Computed properties of Pb3Si5C6Ge2 (P3m1)

This crystal was derived from Sn3Si5C6Ge2 (P3m1; itself made from SiC by substitution) by replacing Sn by Pb.

How was it computed?
Structure relaxed by r2SCAN+rVV10 in the program VASP.

Computing times, on virtual CPUs of a shared Intel Xeon server
Method | k-points | One run
r2SCAN+rVV10 (VASP) | 11×11×1 | 4.1 min on 6 CPUs
r2SCAN-L (VASP) | 11×11×1 | 30 min on 2 CPUs
HSE06 (VASP) | 10×10×1 | 58 min on 16 CPUs
One run is the wall time to compute the 16-atom cell from scratch, at fixed geometry with those k-points, plus any analysis of its bands, orbitals and charges, which differs between methods. HSE06 (VASP) takes its exact exchange from every second k-point along each axis.

An atom moved by 0.9 Å as the cell relaxed, so its bonds may not be those that it was built with. A machine-learned potential finds that this structure, once disturbed, distorts and gains at least 20 meV per atom. The formation energy's elemental references include diamond-cubic C. The density of states is a broadened average over interpolated bands, and can be 20% or more from the value at the Fermi level itself.

Where are the atoms?
The crystal is trigonal (P3m1). Its primitive cell in POSCAR format:
Pb3Si5C6Ge2
1.0
1.6084 -2.7857 0
1.6084 2.7857 0
0 0 28.4716
C Si Ge Pb
6 5 2 3
Direct
0.6667 0.3333 0.3936
0 0 0.2769
0 0 0.9656
0.6667 0.3333 0.8777
0 0 0.7901
0 0 0.4778
0.6667 0.3333 0.4595
0 0 0.0315
0.6667 0.3333 0.9438
0.3333 0.6667 0.7682
0 0 0.8559
0.3333 0.6667 0.0869
0.3333 0.6667 0.6815
0.3333 0.6667 0.2275
0 0 0.3532
0 0 0.5623

What does the calculation predict?
Property | r2SCAN+rVV10
Formation energy (eV/atom) | 0.523
Volume per atom (Å³) | 15.95
Density of states within 0.4 eV of E_F (states/eV per atom) | 0.21

It has no band gap in r2SCAN+rVV10. It has none in HSE06 either.

What is known of its stability?
In r2SCAN+rVV10 it is unstable against its elements.